Crystal record: HgTaO3 (Pm-3m)

The starting structure is that of AgTaO3 (R-3c), with Ag replaced by Hg.

VASP relaxed the cell in PBE, with PBE PAW potentials (O, Ta_pv, Hg), a 520 eV cutoff, Gaussian smearing of 0.1 eV. A copy was also relaxed with the machine-learned potential SevenNet-0, SCAN (VASP) and PBEsol (GPAW).

Computing times, on virtual CPUs of a shared server
Method | k-points | One run
PBE (VASP) | 9×9×9 | not given
PBEsol (GPAW) | 9×9×9 | 82 s on 2 CPUs
SCAN (VASP) | 9×9×9 | not given
SevenNet-0 | n/a | under 1 s on 1 CPU
One run is the wall time to compute the 5-atom cell from scratch, at fixed geometry with those k-points, plus any analysis of its bands, orbitals and charges, which differs between methods.

The density of states is a broadened average over interpolated bands, and can be 20% or more from the value at the Fermi level itself.

The crystal is cubic (Pm-3m). Its primitive cell in POSCAR format:
HgTaO3
1.0
2.8577 1.6499 -2.3333
0 3.2998 2.3333
2.8577 -1.6499 2.3333
O Ta Hg
3 1 1
Direct
0 0.5 0
0 0 0.5
0.5 0 0
0 0 0
0.5 0.5 0.5

Formation energy (eV/atom): PBE gives −1.843, SevenNet-0 gives −1.909, SCAN gives −2.022, PBEsol gives −1.889
Volume per atom (Å³): PBE gives 13.20, SevenNet-0 gives 13.05, SCAN gives 12.77, PBEsol gives 12.81
Bulk modulus (GPa): PBE gives 199, SevenNet-0 gives 175
Density of states at E_F (states/eV per atom): PBE gives 0.31, SCAN gives 0.30, PBEsol gives 0.30
Shear modulus (GPa): PBE gives 68, SevenNet-0 gives 61
Debye temperature from elasticity (K): PBE gives 354, SevenNet-0 gives 336
Highest phonon at Γ (cm⁻¹): PBE gives 451, SevenNet-0 gives 431

It has no band gap in PBE, and the states at the Fermi level are mainly Hg s and O p.

At 0 K, PBE finds it unstable, with imaginary vibration at the zone centre (down to 110i cm⁻¹).